Computed properties of Ag2In2Zr2Te5Se (Pm)

Ag2In2Zr2Te5Se was modelled from AgInZrTe3 (P21/m) by replacing 16.7% of the Te by Se in an ordered pattern.

How was it computed?
We optimised the atoms and lattice with plane-wave r2SCAN in our DFT code, keeping the symmetry. We then ran the hybrid HSE06 (VASP) on the result. For comparison we relaxed it with PBEsol (our DFT code).

Computing times, on virtual CPUs of a shared AMD EPYC server
Method | k-points | One run
r2SCAN (our DFT code) | 3×6×3 | 2.1 min on 1 CPU
PBEsol (our DFT code) | 3×6×3 | 79 s on 1 CPU
MGGAC (VASP) | 3×6×3 | not given
HSE06 (VASP) | 2×3×2 | not given
HSE12 (VASP) | 2×3×2 | not given
One run is the wall time to compute the 12-atom cell from scratch, at fixed geometry with those k-points, plus any analysis of its bands, orbitals and charges, which differs between methods.

Spin-orbit coupling is left out of the properties listed below, though the crystal holds Te.

What does the calculation predict?
Property | r2SCAN | HSE06 | PBEsol
Band gap (eV) | 0.06 | 0.31 | 0.00
Formation energy (eV/atom) | −0.667 | n/a | −0.544
Volume per atom (Å³) | 29.44 | n/a | 27.36
Bulk modulus (GPa) | n/a | n/a | 32
Shear modulus (GPa) | n/a | n/a | 18

The r2SCAN gap is so narrow that the bands may be crossed or inverted. mBJ in the program VASP has no result, as it failed a test of convergence.

What is known of its stability?
At 0 K, r2SCAN finds no imaginary vibration at the zone centre. Its r2SCAN energy of mixing from AgInZrTe3 and AgInZrSe3 in the P21/m structure is +4 meV/atom.

Where are the atoms?
The crystal is monoclinic (Pm). Its primitive cell in extended XYZ format, in Å:
12
Lattice="8.935 0 0.1006 0 4.1423 0 -3.0665 0 9.5117" pbc="T T T"
Zr 4.118 3.107 6.438
Zr 1.657 1.036 3.177
Ag 0.35 3.107 0.944
Ag 5.466 1.036 8.67
In -0.364 3.107 7.207
In 6.218 1.036 2.454
Se -0.043 3.107 3.547
Te 6.149 1.036 5.99
Te 3.819 3.107 3.448
Te 2.021 1.036 6.161
Te 3.606 3.107 9.26
Te 2.214 1.036 0.377